Relaxed structures: MgZn5S3Se3

One point defect at a time was put into MgZn5S3Se3: S vacancy (next to 4 Zn); Se vacancy (site 1 of 3). The perfect cell has 36 atoms. Its lattice was held, and the atoms relaxed.

MgZn5S3Se3 (Cm), relaxed in HSE06:
{"group": "Cm", "cell": {"a": 14.654, "b": 3.96, "c": 9.438, "beta": 105.4}, "sites": [["Mg", "2a", 0.2823, 0, 0.0483], ["S", "2a", 0.2651, 0.5, 0.8941], ["S", "2a", 0.4327, 0, 0.2381], ["S", "2a", 0.4847, 0, 0.8509], ["Se", "2a", 0.0955, 0, 0.5746], ["Se", "2a", 0.1496, 0, 0.1794], ["Se", "2a", 0.3218, 0.5, 0.5138], ["Zn", "2a", 0.0495, 0.5, 0.1088], ["Zn", "2a", 0.1102, 0.5, 0.7332], ["Zn", "2a", 0.2212, 0, 0.4467], ["Zn", "2a", 0.392, 0.5, 0.7815], ["Zn", "2a", 0.4455, 0.5, 0.3807]]}

A neutral S vacancy (next to 4 Zn) in MgZn5S3Se3 (Cm), 36-atom cell, relaxed in HSE06:
35
Lattice="-7.327 -5.9402 -0.0094 -7.327 5.9402 -0.0094 2.5182 0 -9.0956" pbc="T T T"
S -8.965 -0.016 -8.152
S -1.65 1.98 -8.196
S -1.638 -1.965 -8.143
S -5.001 0.039 -7.778
S -5.001 3.921 -7.778
Zn -3.749 1.98 -7.156
Zn -6.684 -3.96 -7.15
Zn -3.588 -1.59 -6.982
Zn -10.915 -0.39 -6.991
Zn -7.108 -0.043 -6.627
Zn -7.108 4.004 -6.627
Se -7.229 -2.105 -5.347
Se 0.098 0.125 -5.337
Se -7.293 1.98 -5.251
Se -3.429 1.98 -4.71
Se -3.43 -1.961 -4.621
Se -10.757 -0.019 -4.63
Zn -9.362 -2.038 -4.091
Zn -2.035 0.057 -4.081
Zn -9.438 1.98 -4.086
Zn -5.574 1.98 -3.488
Zn -5.672 -2.046 -3.439
Zn -12.999 0.066 -3.449
S -5.783 -0.009 -2.212
S -5.783 3.969 -2.212
S -5.907 -3.96 -2.054
Se -9.063 -2.021 -1.646
Se -1.736 0.041 -1.636
Se -9.12 1.98 -1.639
Zn -7.821 -0.018 -1.054
Zn -7.821 3.978 -1.054
Mg -11.357 -1.993 -0.52
Mg -4.03 0.013 -0.51
Mg -11.42 1.98 -0.479
Zn -7.993 -3.96 -0.374

A neutral S vacancy (next to 4 Zn) in MgZn5S3Se3 (Cm), 36-atom cell, relaxed in PBEsol:
35
Lattice="-7.2545 -5.8799 0.0007 -7.2545 5.8799 0.0007 2.5056 0 -8.9933" pbc="T T T"
S -1.604 1.96 -8.061
S -1.622 -1.946 -8.017
S -8.877 -0.014 -8.017
S -4.95 0.048 -7.683
S -4.95 3.872 -7.683
Zn -6.571 -3.92 -7.086
Zn -3.7 1.96 -7.063
Zn -3.571 -1.586 -6.893
Zn -10.825 -0.374 -6.892
Zn -7.027 -0.042 -6.541
Zn -7.027 3.962 -6.541
Se -7.139 -2.1 -5.293
Se 0.116 0.14 -5.294
Se -7.213 1.96 -5.181
Se -3.389 1.96 -4.644
Se -3.394 -1.939 -4.546
Se -10.649 -0.021 -4.545
Zn -9.25 -2.016 -4.046
Zn -1.996 0.056 -4.046
Zn -9.337 1.96 -4.031
Zn -5.616 -2.022 -3.391
Zn -12.871 0.062 -3.391
Zn -5.513 1.96 -3.439
S -5.738 -0.008 -2.193
S -5.738 3.928 -2.193
S -5.885 -3.92 -2.028
Se -8.953 -2.011 -1.62
Se -1.699 0.051 -1.62
Se -9.026 1.96 -1.611
Zn -7.741 -0.016 -1.03
Zn -7.741 3.936 -1.03
Mg -11.243 -1.972 -0.495
Mg -3.988 0.012 -0.496
Mg -11.318 1.96 -0.455
Zn -7.877 -3.92 -0.365

A neutral S vacancy (next to 4 Zn) in MgZn5S3Se3 (Cm), 36-atom cell, relaxed in r2SCAN:
35
Lattice="-7.2952 -5.9111 -0.002 -7.2952 5.9111 -0.002 2.5164 0 -9.0408" pbc="T T T"
S -1.628 -1.954 -8.077
S -8.923 -0.016 -8.079
S -1.635 1.97 -8.131
S -4.975 0.042 -7.725
S -4.975 3.899 -7.725
Zn -6.634 -3.941 -7.116
Zn -3.726 1.97 -7.106
Zn -3.567 -1.574 -6.929
Zn -10.862 -0.397 -6.931
Zn -7.067 -0.043 -6.579
Zn -7.067 3.983 -6.579
Se -7.19 -2.098 -5.314
Se 0.106 0.128 -5.312
Se -7.257 1.97 -5.212
Se -3.409 1.97 -4.674
Se -3.411 -1.952 -4.582
Se -10.706 -0.018 -4.584
Zn -9.31 -2.028 -4.061
Zn -2.015 0.057 -4.059
Zn -9.39 1.97 -4.052
Zn -5.546 1.97 -3.463
Zn -5.645 -2.038 -3.414
Zn -12.941 0.068 -3.416
S -5.764 -0.009 -2.202
S -5.764 3.95 -2.202
S -5.893 -3.941 -2.038
Se -9.016 -2.014 -1.627
Se -1.721 0.044 -1.625
Se -9.077 1.97 -1.618
Zn -7.784 -0.018 -1.042
Zn -7.784 3.958 -1.042
Mg -11.308 -1.982 -0.508
Mg -4.012 0.012 -0.506
Mg -11.373 1.97 -0.462
Zn -7.958 -3.941 -0.344

A neutral Se vacancy (site 1 of 3) in MgZn5S3Se3 (Cm), 36-atom cell, relaxed in HSE06:
35
Lattice="-7.327 -5.9402 -0.0094 -7.327 5.9402 -0.0094 2.5182 0 -9.0956" pbc="T T T"
S -1.589 -1.994 -8.165
S -8.916 0.014 -8.174
S -1.614 1.98 -8.131
S -4.956 0.044 -7.757
S -4.956 3.916 -7.757
S -4.952 -3.96 -7.744
Zn -3.777 -1.95 -7.186
Zn -11.104 -0.03 -7.196
Zn -3.75 1.98 -7.067
Zn -7.087 -3.96 -6.671
Zn -7.061 -0.015 -6.677
Zn -7.061 3.976 -6.677
Se -7.279 -1.982 -5.217
Se 0.048 0.002 -5.207
Se -7.255 1.98 -5.225
Se -3.461 -1.932 -4.684
Se -10.788 -0.048 -4.693
Se -3.384 1.98 -4.628
Zn -9.539 1.98 -4.526
Zn -9.413 -1.976 -3.989
Zn -2.086 -0.004 -3.98
Zn -5.623 -1.948 -3.404
Zn -12.95 -0.032 -3.413
Zn -5.52 1.98 -3.419
S -5.648 -3.96 -2.12
S -5.835 0.052 -2.125
S -5.835 3.908 -2.125
Se -9.005 -1.827 -1.585
Se -1.679 -0.153 -1.576
Zn -7.774 -3.96 -1
Zn -7.983 0.58 -1.013
Zn -7.983 3.38 -1.013
Mg -11.336 -1.995 -0.488
Mg -4.009 0.015 -0.479
Mg -11.105 1.98 -0.488

A neutral Se vacancy (site 1 of 3) in MgZn5S3Se3 (Cm), 36-atom cell, relaxed in PBEsol:
35
Lattice="-7.2545 -5.8799 0.0007 -7.2545 5.8799 0.0007 2.5056 0 -8.9933" pbc="T T T"
S -1.566 -1.991 -8.063
S -8.821 0.031 -8.062
S -1.601 1.96 -8.007
S -4.9 0.042 -7.663
S -4.9 3.878 -7.663
S -4.898 -3.92 -7.643
Zn -3.726 -1.938 -7.1
Zn -10.98 -0.022 -7.1
Zn -3.715 1.96 -6.972
Zn -7.004 -3.92 -6.585
Zn -6.986 -0.017 -6.596
Zn -6.986 3.937 -6.596
Se -7.178 1.96 -5.16
Se -7.204 -1.962 -5.149
Se 0.05 0.002 -5.15
Se -3.431 -1.905 -4.619
Se -10.686 -0.055 -4.618
Se -3.348 1.96 -4.558
Zn -9.443 1.96 -4.459
Zn -9.312 -1.955 -3.928
Zn -2.057 -0.005 -3.929
Zn -5.573 -1.934 -3.351
Zn -12.827 -0.026 -3.35
Zn -5.468 1.96 -3.377
S -5.578 -3.92 -2.085
S -5.81 0.056 -2.102
S -5.81 3.864 -2.102
Se -8.896 -1.8 -1.548
Se -1.642 -0.16 -1.549
Zn -7.672 -3.92 -0.976
Zn -7.907 0.585 -0.987
Zn -7.907 3.335 -0.987
Mg -11.231 -1.974 -0.468
Mg -3.976 0.014 -0.469
Mg -10.866 1.96 -0.519

A neutral Se vacancy (site 1 of 3) in MgZn5S3Se3 (Cm), 36-atom cell, relaxed in r2SCAN:
35
Lattice="-7.2952 -5.9111 -0.002 -7.2952 5.9111 -0.002 2.5164 0 -9.0408" pbc="T T T"
S -1.578 -1.989 -8.103
S -8.873 0.018 -8.105
S -1.604 1.97 -8.066
S -4.925 -3.941 -7.689
S -4.929 0.045 -7.704
S -4.929 3.896 -7.704
Zn -3.756 -1.941 -7.138
Zn -11.051 -0.03 -7.14
Zn -3.73 1.97 -7.014
Zn -7.046 -3.941 -6.623
Zn -7.021 -0.016 -6.628
Zn -7.021 3.957 -6.628
Se -7.245 -1.972 -5.178
Se 0.05 0.002 -5.176
Se -7.221 1.97 -5.185
Se -3.444 -1.921 -4.647
Se -10.739 -0.05 -4.649
Se -3.364 1.97 -4.589
Zn -9.497 1.97 -4.507
Zn -9.364 -1.966 -3.952
Zn -2.069 -0.004 -3.95
Zn -5.599 -1.937 -3.377
Zn -12.894 -0.033 -3.379
Zn -5.491 1.97 -3.395
S -5.623 -3.941 -2.106
S -5.819 0.055 -2.111
S -5.819 3.886 -2.111
Se -8.956 -1.81 -1.563
Se -1.661 -0.16 -1.561
Zn -7.734 -3.941 -0.988
Zn -7.945 0.613 -1.001
Zn -7.945 3.328 -1.001
Mg -11.284 -1.984 -0.474
Mg -3.989 0.014 -0.472
Mg -11.03 1.97 -0.485
